Hexagonal Li6NSb from first principles

The starting structure is that of Li3N (P6_3/mmc), with half of the N replaced by Sb in one ordered arrangement.

How was it computed?
Structure relaxed by PBEsol in the program Quantum ESPRESSO. Also run on that structure: SCAN (VASP). Relaxed separately: the machine-learned potential PET-OMat-S.

Computing times, on virtual CPUs of a shared server
Method | k-points | One run
PBEsol (Quantum ESPRESSO) | 11×11×5 | 2.4 min on 2 CPUs
SCAN (VASP) | 11×11×5 | not given
PET-OMat-S | n/a | under 1 s on 1 CPU
One run is the wall time to compute the 8-atom cell from scratch, at fixed geometry with those k-points, plus any analysis of its bands, orbitals and charges, which differs between methods.

A machine-learned potential finds that this structure, once disturbed, distorts and gains at least 153 meV per atom. The density of states is a broadened average over interpolated bands, and can be 20% or more from the value at the Fermi level itself.

Where are the atoms?
data_Li6NSb
_symmetry_space_group_name_H-M 'P-6m2'
_symmetry_Int_Tables_number 187
_cell_length_a 4.24
_cell_length_b 4.24
_cell_length_c 7.33
_cell_angle_alpha 90
_cell_angle_beta 90
_cell_angle_gamma 120
loop_
_atom_site_label
_atom_site_fract_x
_atom_site_fract_y
_atom_site_fract_z
Li1 0.3333 0.6667 0
Li2 0.3333 0.6667 0.5
Li3 0.6667 0.3333 0.2822
Li4 0 0 0.1498
N1 0.6667 0.3333 0
Sb1 0 0 0.5

What is known of its stability?
At 0 K, PET-OMat-S finds it unstable, with imaginary vibration at the zone centre (down to 205i cm⁻¹).

What does the calculation predict?
Method | Band gap (eV) | Formation energy (eV/atom) | Volume per atom (Å³) | Density of states at E_F (states/eV per atom)
PBEsol | 0.00 | −0.319 | 14.27 | 0.04
PET-OMat-S | n/a | −0.313 | 14.63 | n/a
SCAN | 0.15 | n/a | n/a | n/a

It has no band gap in PBEsol, and the states at the Fermi level are mainly Sb p.